Relaxed structures: SnGeS2

In SnGeS2, one S atom in 16 (next to 3 Sn) was replaced by Cl or Se. All runs used one cell of 32 atoms, in which the atoms and the lattice relaxed.

Cl substituting for S (next to 3 Sn) in SnGeS2 (Pmn21), 1 in 16, relaxed in rev-vdW-DF2 (VASP):
32
Lattice="0 -0.0174 8.4172 7.6728 -0.0087 4.2086 0 11.2083 -0.0207" pbc="T T T"
Sn 0.001 1.552 1.693
S 0.012 10.09 1.951
S 1.918 6.738 2.073
Ge 1.918 4.322 2.579
Sn 1.918 9.445 3.69
Sn 5.757 9.642 3.781
Cl 1.918 1.132 4.129
S 5.77 1.13 4.081
S 0.006 4.515 4.198
S 3.831 4.515 4.198
S 7.669 4.516 4.203
Ge 3.847 6.907 4.717
Ge 7.66 6.94 4.675
S 3.838 10.075 6.124
Sn 3.934 1.516 6.156
S 1.918 6.676 6.318
S 5.754 6.69 6.306
Ge 1.918 4.263 6.803
Ge 5.765 4.282 6.809
Sn 1.918 9.625 7.956
Sn 5.753 9.633 7.989
S 1.918 1.11 8.245
S 5.739 1.121 8.29
S 3.84 4.507 8.411
Ge 3.85 6.931 8.883
Ge 7.662 6.898 8.925
Sn 3.835 1.535 10.111
S 7.671 10.066 10.332
Sn 7.575 1.507 10.364
S 3.824 10.073 10.369
S 5.755 6.682 10.514
Ge 5.744 4.273 11.017

Se substituting for S (next to 3 Sn) in SnGeS2 (Pmn21), 1 in 16, relaxed in rev-vdW-DF2 (VASP):
32
Lattice="0 0.0019 8.6963 7.7202 0.0009 4.3482 0 10.9281 0.0023" pbc="T T T"
Ge 0 6.789 0.584
S 1.93 6.525 2.155
Ge 1.93 4.144 2.777
Sn 1.93 9.369 3.827
Sn 5.783 9.414 3.871
S 5.778 1.123 4.246
Se 1.93 1.198 4.217
S 0 4.424 4.349
S 3.861 4.424 4.349
Ge 3.862 6.793 4.944
Sn 7.714 1.499 6.028
Sn 3.916 1.501 6.12
S 3.864 9.792 6.431
S 7.715 9.782 6.396
S 1.93 6.524 6.517
S 5.795 6.523 6.512
Ge 1.93 4.15 7.105
Ge 5.795 4.151 7.116
Sn 1.93 9.423 8.224
Sn 5.797 9.414 8.219
S 1.93 1.137 8.582
S 5.803 1.124 8.594
S -0.001 4.416 8.682
S 3.861 4.416 8.682
Ge 3.86 6.791 9.28
Ge 7.718 6.794 9.292
Sn 3.866 1.5 10.376
Sn 7.665 1.502 10.468
S 3.865 9.782 10.744
S 7.716 9.793 10.779
S 5.785 6.524 10.861
Ge 5.785 4.152 11.464
